Relaxed structures: MgSnN2

In MgSnN2, one N atom in 14 (next to 3 Mg and 1 Sn) was replaced by C, O or S. All runs used one cell of 28 atoms, in which the atoms and the lattice relaxed.

C substituting for N (next to 3 Mg and 1 Sn) in MgSnN2 (R3m), 1 in 14, spin-polarized, relaxed in r2SCAN (VASP):
{"group": "R3", "cell": {"a": 9.033, "c": 16.905}, "sites": [["C", "3a", 0, 0, 0.4825], ["Mg", "3a", 0, 0, 0.853], ["Mg", "9b", 0.0501, 0.8004, 0.5222], ["Mg", "9b", 0.1409, 0.4276, 0.8525], ["N", "3a", 0, 0, 0.9808], ["N", "9b", 0.0469, 0.8109, 0.1488], ["N", "9b", 0.0481, 0.8077, 0.6482], ["N", "9b", 0.1403, 0.4257, 0.9785], ["N", "9b", 0.1435, 0.4302, 0.481], ["Sn", "3a", 0, 0, 0.3602], ["Sn", "9b", 0.0496, 0.8109, 0.0306], ["Sn", "9b", 0.1429, 0.4281, 0.3627]]}

O substituting for N (next to 3 Mg and 1 Sn) in MgSnN2 (R3m), 1 in 14, relaxed in r2SCAN (VASP):
{"group": "R3", "cell": {"a": 9.051, "c": 16.753}, "sites": [["Mg", "3a", 0, 0, 0.8533], ["Mg", "9b", 0.0479, 0.8077, 0.5203], ["Mg", "9b", 0.1437, 0.4277, 0.8528], ["N", "3a", 0, 0, 0.9807], ["N", "9b", 0.0478, 0.8115, 0.6467], ["N", "9b", 0.0502, 0.8096, 0.1492], ["N", "9b", 0.1423, 0.4262, 0.4827], ["N", "9b", 0.1431, 0.428, 0.9817], ["O", "3a", 0, 0, 0.4801], ["Sn", "3a", 0, 0, 0.3568], ["Sn", "9b", 0.0453, 0.8085, 0.0296], ["Sn", "9b", 0.1436, 0.4289, 0.3633]]}

S substituting for N (next to 3 Mg and 1 Sn) in MgSnN2 (R3m), 1 in 14, relaxed in r2SCAN (VASP):
{"group": "R3", "cell": {"a": 9.171, "c": 16.895}, "sites": [["Mg", "3a", 0, 0, 0.8524], ["Mg", "9b", 0.0559, 0.6104, 0.1916], ["Mg", "9b", 0.1365, 0.4271, 0.8515], ["N", "3a", 0, 0, 0.9814], ["N", "9b", 0.0419, 0.811, 0.1502], ["N", "9b", 0.0484, 0.8065, 0.649], ["N", "9b", 0.138, 0.4224, 0.9793], ["N", "9b", 0.1442, 0.4343, 0.4808], ["S", "3a", 0, 0, 0.4854], ["Sn", "3a", 0, 0, 0.3429], ["Sn", "9b", 0.0477, 0.8116, 0.0315], ["Sn", "9b", 0.1443, 0.43, 0.3621]]}
